Relaxed structures: CsMg3CdAs3

One point defect at a time was put into CsMg3CdAs3: Mg vacancy (site 1 of 3); Cs vacancy; F interstitial. The perfect cell has 32 atoms. Its lattice was held, and the atoms relaxed.

A neutral Mg vacancy (site 1 of 3) in CsMg3CdAs3 (Pmm2), 32-atom cell, relaxed in r2SCAN:
{"group": "Fmm2", "cell": {"a": 8.991, "b": 17.889, "c": 21.705}, "sites": [["As", "8b", 0.25, 0.25, 0.4967], ["As", "8c", 0, 0.122, 0.8604], ["As", "8c", 0, 0.1228, 0.6418], ["As", "8c", 0, 0.1249, 0.143], ["As", "8c", 0, 0.1315, 0.3546], ["As", "8d", 0.2484, 0, 0.998], ["Cd", "4a", 0, 0, 0.0745], ["Cd", "4a", 0, 0, 0.5707], ["Cd", "8c", 0, 0.2493, 0.5786], ["Cs", "8b", 0.25, 0.25, 0.2495], ["Cs", "8d", 0.2467, 0, 0.2509], ["Mg", "4a", 0, 0, 0.9266], ["Mg", "8c", 0, 0.2473, 0.922], ["Mg", "16e", 0.2397, 0.1197, 0.4194], ["Mg", "16e", 0.2493, 0.1244, 0.0769]]}

A neutral Mg vacancy (site 1 of 3) in CsMg3CdAs3 (Pmm2), 32-atom cell, relaxed in PBEsol:
{"group": "Fmm2", "cell": {"a": 8.943, "b": 17.757, "c": 21.297}, "sites": [["As", "8b", 0.25, 0.25, 0.0035], ["As", "8c", 0, 0.1208, 0.1433], ["As", "8c", 0, 0.1239, 0.3541], ["As", "8c", 0, 0.1251, 0.8535], ["As", "8c", 0, 0.1309, 0.6496], ["As", "8d", 0.2489, 0, 0.5011], ["Cd", "4a", 0, 0, 0.4254], ["Cd", "4a", 0, 0, 0.9242], ["Cd", "8c", 0, 0.2495, 0.4212], ["Cs", "8b", 0.25, 0.25, 0.2507], ["Cs", "8d", 0.2465, 0, 0.7495], ["Mg", "4a", 0, 0, 0.0733], ["Mg", "8c", 0, 0.2472, 0.0806], ["Mg", "16e", 0.2387, 0.1191, 0.582], ["Mg", "16e", 0.2496, 0.1248, 0.9218]]}

A neutral Cs vacancy in CsMg3CdAs3 (Pmm2), 32-atom cell, relaxed in r2SCAN:
{"group": "Fmm2", "cell": {"a": 8.991, "b": 17.889, "c": 21.705}, "sites": [["As", "4a", 0, 0, 0.2469], ["As", "4a", 0, 0, 0.7451], ["As", "8c", 0, 0.2497, 0.7464], ["As", "16e", 0.2472, 0.126, 0.1096], ["As", "16e", 0.2475, 0.1254, 0.8916], ["Cd", "8b", 0.25, 0.25, 0.3265], ["Cd", "8d", 0.2496, 0, 0.8274], ["Cs", "4a", 0, 0, 0.9997], ["Cs", "8c", 0, 0.2372, 0.5], ["Mg", "8b", 0.25, 0.25, 0.1719], ["Mg", "8c", 0, 0.1236, 0.3291], ["Mg", "8c", 0, 0.1241, 0.668], ["Mg", "8c", 0, 0.1254, 0.8257], ["Mg", "8c", 0, 0.1256, 0.1715], ["Mg", "8d", 0.2498, 0, 0.6693]]}

A neutral Cs vacancy in CsMg3CdAs3 (Pmm2), 32-atom cell, relaxed in PBEsol:
{"group": "Fmm2", "cell": {"a": 8.943, "b": 17.757, "c": 21.297}, "sites": [["As", "4a", 0, 0, 0.2545], ["As", "4a", 0, 0, 0.7526], ["As", "8c", 0, 0.2497, 0.253], ["As", "16e", 0.247, 0.1261, 0.8946], ["As", "16e", 0.2475, 0.1254, 0.1046], ["Cd", "8b", 0.25, 0.25, 0.1721], ["Cd", "8d", 0.2496, 0, 0.1713], ["Cs", "4a", 0, 0, 0.0006], ["Cs", "8c", 0, 0.239, 0.5004], ["Mg", "8b", 0.25, 0.25, 0.3292], ["Mg", "8c", 0, 0.1237, 0.6694], ["Mg", "8c", 0, 0.1242, 0.3335], ["Mg", "8c", 0, 0.1254, 0.1728], ["Mg", "8c", 0, 0.1257, 0.8298], ["Mg", "8d", 0.2499, 0, 0.3319]]}

A neutral F interstitial in CsMg3CdAs3 (Pmm2), 32-atom cell, relaxed in r2SCAN:
{"group": "Fmm2", "cell": {"a": 8.991, "b": 17.889, "c": 21.705}, "sites": [["As", "4a", 0, 0, 0.5021], ["As", "4a", 0, 0, 0.9927], ["As", "8c", 0, 0.2487, 0.4939], ["As", "16e", 0.2421, 0.1288, 0.8549], ["As", "16e", 0.2486, 0.1253, 0.14], ["Cd", "8b", 0.25, 0.25, 0.0744], ["Cd", "8d", 0.246, 0, 0.0733], ["Cs", "4a", 0, 0, 0.24], ["Cs", "4a", 0, 0, 0.7462], ["Cs", "8c", 0, 0.2495, 0.7472], ["F", "4a", 0, 0, 0.3725], ["Mg", "8b", 0.25, 0.25, 0.4195], ["Mg", "8c", 0, 0.1156, 0.4086], ["Mg", "8c", 0, 0.1244, 0.9189], ["Mg", "8c", 0, 0.1245, 0.5745], ["Mg", "8c", 0, 0.1258, 0.0735], ["Mg", "8d", 0.2335, 0, 0.4095]]}

A neutral F interstitial in CsMg3CdAs3 (Pmm2), 32-atom cell, relaxed in PBEsol:
{"group": "Fmm2", "cell": {"a": 8.943, "b": 17.757, "c": 21.297}, "sites": [["As", "4a", 0, 0, 0.0013], ["As", "4a", 0, 0, 0.5106], ["As", "8c", 0, 0.2482, 0.0095], ["As", "16e", 0.2419, 0.1289, 0.6528], ["As", "16e", 0.2484, 0.1255, 0.3601], ["Cd", "8b", 0.25, 0.25, 0.4283], ["Cd", "8d", 0.2464, 0, 0.4288], ["Cs", "4a", 0, 0, 0.2653], ["Cs", "4a", 0, 0, 0.7576], ["Cs", "8c", 0, 0.2498, 0.7568], ["F", "4a", 0, 0, 0.1326], ["Mg", "8b", 0.25, 0.25, 0.0854], ["Mg", "8c", 0, 0.1165, 0.0957], ["Mg", "8c", 0, 0.1247, 0.9275], ["Mg", "8c", 0, 0.1247, 0.5862], ["Mg", "8c", 0, 0.1259, 0.429], ["Mg", "8d", 0.2354, 0, 0.0946]]}
